Magnetic moments of Tb2Ni2In (P4/mbm)

The starting structure is Materials Project mp-1078718.

Method
VASP relaxed the atoms and the lattice in PBE, with PBE PAW potentials (Ni_pv, In_d, Tb_3), a 520 eV cutoff, Gaussian smearing of 0.1 eV and 4×4×7 k-points along the computed cell's own vectors. The spins are collinear and spin–orbit coupling is left out, so no moment has an orbital part. An atom's moment is the part within a sphere round it, so the atoms' moments needn't add up to the cell's.

Computing times, on virtual CPUs of a shared server
Method | k-points | Work | Runs | Total CPU time
PBE (VASP) | 4×4×7 | 1 cell of 10 atoms, relaxed | 8 | 9.9 h
A total includes any relaxation, mostly from another method's geometry, and further runs for band edges, spin states, other properties or references, whose cells and meshes can differ.

The 4f electrons of Tb are frozen in the core, as in Tb³⁺, so no computed moment includes theirs. By Hund's rules the free ion has 9 μB, from spin and orbit together, and a crystal's field can lower that. The PBE formation energy is against the pure elements, each relaxed by the same method, and has no fitted corrections. In a test on known compounds, such values lay typically 0.05 eV per atom from measured enthalpies, and over 0.18 in one case of ten. It doesn't show whether the crystal is stable against other compounds.

Results
Property | Method and value
Net spin moment of the 10-atom cell, without the 4f electrons of Tb | PBE gives 0.00 μB
Formation energy | PBE gives −0.509 eV/atom
Volume | PBE gives 20.16 Å³ per atom

In PBE the state given has no atom with a moment of 0.1 μB or more, and no gap or one of under 0.1 eV. Its spins started with sizes of 1.5 μB on Ni. The crystal was first relaxed from a start with parallel spins, and two other patterns of signs were then tried at that geometry. Both ended with much the same moments as the first. An order that wasn't tried may lie lower. The relaxation kept the symmetry of the atoms and their starting spins. Any distortions of under 0.02 Å were then averaged out.

Structure
The crystal is tetragonal, P4/mbm (No. 127), with a = 7.396 Å, c = 3.686 Å. These and the sites are of the conventional cell, and the computed one has 10 atoms.

Element | Site | Position | Spin moment in PBE, without the 4f electrons of Tb (μB)
Ni | 4g | 0.1190, 0.3810, 0 | 0.00
In | 2a | 0, 0, 0 | 0.00
Tb | 4h | 0.3240, 0.1760, 1/2 | 0.00